Relaxed structures: Na2MnGeS4

Biaxial strain was applied to Na2MnGeS4 in the (110) plane. Positive strain is tensile. Indices refer to the conventional cell of the ordered crystal (I-42m). The atoms and the rest of the lattice relaxed, so that the only stress is the imposed one.

Na2MnGeS4 (I-42m), spin-polarized, relaxed in PBEsol (GPAW):
{"group": "I-42m", "cell": {"a": 7.126, "c": 6.212}, "sites": [["Ge", "2a", 0, 0, 0], ["Mn", "2b", 0, 0, 0.5], ["Na", "4c", 0, 0.5, 0], ["S", "8i", 0.1724, 0.1724, 0.2283]]}

Na2MnGeS4 (I-42m), -1.2% biaxial strain in the (110) plane, spin-polarized, relaxed in PBEsol (GPAW):
{"group": "Fmm2", "cell": {"a": 9.956, "b": 10.169, "c": 6.137}, "sites": [["Ge", "4a", 0, 0, 0.9984], ["Mn", "4a", 0, 0, 0.5001], ["Na", "8b", 0.25, 0.25, 0.0021], ["S", "8c", 0, 0.1724, 0.7704], ["S", "8d", 0.1744, 0, 0.2282]]}

Na2MnGeS4 (I-42m), -2.4% biaxial strain in the (110) plane, spin-polarized, relaxed in PBEsol (GPAW):
{"group": "Fmm2", "cell": {"a": 9.835, "b": 10.269, "c": 6.063}, "sites": [["Ge", "4a", 0, 0, 0.9968], ["Mn", "4a", 0, 0, 0.5004], ["Na", "8b", 0.25, 0.25, 0.004], ["S", "8c", 0, 0.1724, 0.7692], ["S", "8d", 0.1765, 0, 0.2282]]}

Na2MnGeS4 (I-42m), -3.6% biaxial strain in the (110) plane, spin-polarized, relaxed in PBEsol (GPAW):
{"group": "Fmm2", "cell": {"a": 9.714, "b": 10.376, "c": 5.988}, "sites": [["Ge", "4a", 0, 0, 0.995], ["Mn", "4a", 0, 0, 0.5011], ["Na", "8b", 0.25, 0.25, 0.0056], ["S", "8c", 0, 0.1724, 0.768], ["S", "8d", 0.1784, 0, 0.2284]]}

Na2MnGeS4 (I-42m), -3.6% biaxial strain in the (110) plane, other dimensions held, spin-polarized, relaxed in PBEsol (GPAW):
{"group": "Fmm2", "cell": {"a": 9.714, "b": 10.077, "c": 5.988}, "sites": [["Ge", "4a", 0, 0, 0.997], ["Mn", "4a", 0, 0, 0.5008], ["Na", "8b", 0.25, 0.25, 0.0032], ["S", "8c", 0, 0.1759, 0.7686], ["S", "8d", 0.179, 0, 0.2294]]}
